InGaSe2 (R3m)

The starting structure is that of InSe (R3m), with 1/2 of the In replaced by Ga in one ordered arrangement.

How was it computed?
VASP relaxed the cell in PBE+D3(BJ), with PBE PAW potentials (Ga_d, Se, In_d), a 450 eV cutoff, Gaussian smearing of 0.02 eV. That geometry also served for the hybrid PBE0@PBE (GPAW), r2SCAN+SOC (our DFT code) and LDA (GPAW).

Computing times, on virtual CPUs of a shared Intel Xeon (Granite Rapids) server
Method | k-points | One run
PBE+D3(BJ) (VASP) | 9×9×9 | not given
LDA (GPAW) | 9×9×9 | 3.6 min on 2 CPUs
r2SCAN+SOC (our DFT code) | 9×9×9 | not given
PBE0@PBE (GPAW) | 5×5×5 | 6.9 min on 2 CPUs
One run is the wall time to compute the 4-atom cell from scratch, at fixed geometry with those k-points, plus any analysis of its bands, orbitals and charges, which differs between methods.

The PBE0@PBE k-mesh misses a band edge, which was reached by a step of 0.58 eV along the PBE+D3(BJ) bands.

Where are the atoms?
The crystal is trigonal (R3m). Its primitive cell in fractional coordinates:
a, b, c = 8.459, 8.459, 8.459 Å; α, β, γ = 26.64°, 26.64°, 26.64°
Ga 0.9999 0.9999 0.9999
Se 0.3794 0.3794 0.3794
Se 0.1703 0.1703 0.1703
In 0.8927 0.8927 0.8927

What does the calculation predict?
Property | Method and value
Band gap (eV) | PBE+D3(BJ) gives 0.33, PBE0@PBE gives 1.22, r2SCAN+SOC gives 0.75, LDA gives 0.14
Formation energy (eV/atom) | PBE+D3(BJ) gives −0.492
Volume per atom (Å³) | PBE+D3(BJ) gives 26.81
Harmonic-mean electron mass (m_e) | PBE+D3(BJ) gives 0.072, r2SCAN+SOC gives 0.110
Harmonic-mean hole mass (m_e) | PBE+D3(BJ) gives 0.12, r2SCAN+SOC gives 0.20
Highest TO phonon at Γ (cm⁻¹) | PBE+D3(BJ) gives 263

In PBE+D3(BJ) the gap is direct; the valence edge is mainly Se p.

What is known of its stability?
At 0 K, PBE+D3(BJ) finds no imaginary vibration at the zone centre.